Relaxed structures: Eu3FeO

Biaxial strain was applied to Eu3FeO in the (110) plane. Positive strain is tensile. Indices refer to the conventional cell of the ordered crystal (Pm-3m). The atoms and the rest of the lattice relaxed, so that the only stress is the imposed one.

Eu3FeO (Pm-3m), -1% biaxial strain in the (110) plane, spin-polarized, relaxed in PBE (VASP):
{"group": "Cmmm", "cell": {"a": 6.916, "b": 7.035, "c": 4.89}, "sites": [["Eu", "2b", 0, 0.5, 0], ["Eu", "4f", 0.25, 0.25, 0.5], ["Fe", "2a", 0, 0, 0], ["O", "2c", 0, 0.5, 0.5]]}

Eu3FeO (Pm-3m), -2% biaxial strain in the (110) plane, spin-polarized, relaxed in PBE (VASP):
{"group": "Cmmm", "cell": {"a": 6.846, "b": 7.139, "c": 4.841}, "sites": [["Eu", "2b", 0, 0.5, 0], ["Eu", "4f", 0.25, 0.25, 0.5], ["Fe", "2a", 0, 0, 0], ["O", "2c", 0, 0.5, 0.5]]}

Eu3FeO (Pm-3m), -3% biaxial strain in the (110) plane, spin-polarized, relaxed in PBE (VASP):
{"group": "Cmmm", "cell": {"a": 6.776, "b": 7.188, "c": 4.791}, "sites": [["Eu", "2b", 0, 0.5, 0], ["Eu", "4f", 0.25, 0.25, 0.5], ["Fe", "2a", 0, 0, 0], ["O", "2c", 0, 0.5, 0.5]]}

Eu3FeO (Pm-3m), -3% biaxial strain in the (110) plane, other dimensions held, spin-polarized, relaxed in PBE (VASP):
{"group": "Cmmm", "cell": {"a": 6.776, "b": 6.986, "c": 4.791}, "sites": [["Eu", "2b", 0, 0.5, 0], ["Eu", "4f", 0.25, 0.25, 0.5], ["Fe", "2a", 0, 0, 0], ["O", "2c", 0, 0.5, 0.5]]}
